Computed properties of TiZr3S6Se2 (R-3m)

This crystal was derived from TiSn3S6Se2 (R-3m; itself made from SnS2 by substitution) by replacing Sn by Zr.

Structure relaxed by r2SCAN in the program VASP. Also run on that structure: the hybrid HSE06 (VASP). Relaxed separately: PBEsol (GPAW) and the machine-learned potential PET-OMAD-S.

Computing times, on virtual CPUs of a shared Intel Xeon server
Method | k-points | One run
r2SCAN (VASP) | 6×6×6 | not given
PBEsol (GPAW) | 6×6×6 | 2.9 min on 4 CPUs
HSE06 (VASP) | 6×6×6 | not given
PET-OMAD-S | n/a | under 1 s on 1 CPU
One run is the wall time to compute the 12-atom cell from scratch, at fixed geometry with those k-points, plus any analysis of its bands, orbitals and charges, which differs between methods. HSE06 (VASP) takes its exact exchange from every second k-point along each axis.

The formation energy's elemental references include the S8 molecule. Optical values are for the mean permittivity over polarisations, from direct transitions, broadened by 0.1 eV or more, and lack excitons, local fields and phonons. They have a k-mesh of their own (8×8×8), which can leave them a few per cent off. For HSE06 they come from the transitions of r2SCAN, all moved by the difference between the direct gaps, which can jump by a few tenths of an eV where that gap changes its k-point or its bands. The onset of absorption is not the band gap. In tests on known crystals, it was typically 23% too low in PBEsol and 8% too low in r2SCAN, but 9% too high with the hybrid HSE06.

data_TiZr3S6Se2
_symmetry_space_group_name_H-M 'R-3m'
_symmetry_Int_Tables_number 166
_cell_length_a 7.501
_cell_length_b 7.501
_cell_length_c 17.389
_cell_angle_alpha 90
_cell_angle_beta 90
_cell_angle_gamma 120
loop_
_atom_site_label
_atom_site_fract_x
_atom_site_fract_y
_atom_site_fract_z
S1 0.1788 0.3576 0.0851
Ti1 0 0 0.5
Se1 0 0 0.2411
Zr1 0 0.5 0

Zr has 4 S at 2.56 and 2 Se at 2.69 Å; Ti has 6 S at 2.46 Å.

Band gap (eV): r2SCAN gives 0.16, HSE06 gives 0.60, PBEsol gives 0.00
Formation energy (eV/atom): r2SCAN gives −1.657, PBEsol gives −1.460, PET-OMAD-S gives −1.455
Volume per atom (Å³): r2SCAN gives 23.54, PBEsol gives 22.19, PET-OMAD-S gives 22.11
Onset of strong absorption (10 per μm), in eV: r2SCAN gives 1.65, HSE06 gives 2.01
Reflectance at 589 nm (%): r2SCAN gives 42.4, HSE06 gives 36.9, PBEsol gives 44.5
Refractive index at 589 nm: r2SCAN gives 3.61, HSE06 gives 3.99, PBEsol gives 2.59

The r2SCAN gap is so narrow that the bands may be crossed or inverted.

At 0 K, PET-OMAD-S finds no imaginary vibration at the zone centre.